Relaxed structures: MoN

In MoN, every N atom was replaced by C, P or As. Each began in the structure of MoN, and the atoms and the lattice relaxed within its symmetry.

MoC (P63/mmc), held on the lattice of MoN, relaxed in PBE (GPAW):
{"group": "P6_3/mmc", "cell": {"a": 2.857, "c": 5.673}, "sites": [["C", "2d", "1/3", "2/3", 0.75], ["Mo", "2a", 0, 0, 0]]}
